TcNi3 (Pm-3m)

This crystal was modelled from Tc (Fm-3m) by replacing 75% of the Tc by Ni in an ordered pattern.

PBEsol: plane-wave DFT (VASP), gave the structure
MACE-MPA-0: machine-learned potential, relaxed for itself
r2SCAN: meta-GGA DFT (VASP), relaxed for itself

Computing times, on virtual CPUs of a shared server
Method | k-points | One run
PBEsol (VASP) | 10×10×10 | 96 s on 1 CPU
r2SCAN (VASP) | 10×10×10 | 2.4 min on 2 CPUs
MACE-MPA-0 | n/a | under 1 s on 1 CPU
One run is the wall time to compute the 4-atom cell from scratch, at fixed geometry with those k-points, plus any analysis of its bands, orbitals and charges, which differs between methods.

The plasma energy is the unscreened one, from the bands' slopes on the Fermi surface, which was sampled on a fine grid of its own, and not on the k-mesh. It is not the plasmon's energy, which is shifted by transitions between bands. Among metals that have been measured, Drude fits to optical data mostly come within 10% of such values for simple and noble metals. They are up to about 40% lower for transition metals and their compounds, and lower still for strongly correlated ones. The spins were started parallel, and another order may lie lower.

The crystal is cubic (Pm-3m). Its primitive cell in POSCAR format:
TcNi3
1.0
0 0 -3.5621
0 -3.5621 0
-3.5621 0 0
Ni Tc
3 1
Direct
0 0 0
0 0.5 0.5
0.5 0 0.5
0.5 0.5 0

At 0 K, PBEsol finds no imaginary vibration at the zone centre. In PBEsol it is unstable against its elements.

Property | PBEsol | MACE-MPA-0 | r2SCAN
Formation energy (eV/atom) | 0.136 | 0.159 | n/a
Spin moment per atom (μB) | 0.37 | n/a | 1.01
Volume per atom (Å³) | 11.30 | 11.96 | n/a
Drude plasma energy (mean over directions), in eV | 5.32 | n/a | n/a

It has no band gap in PBEsol, and the states at the Fermi level are mainly Ni d and Tc d.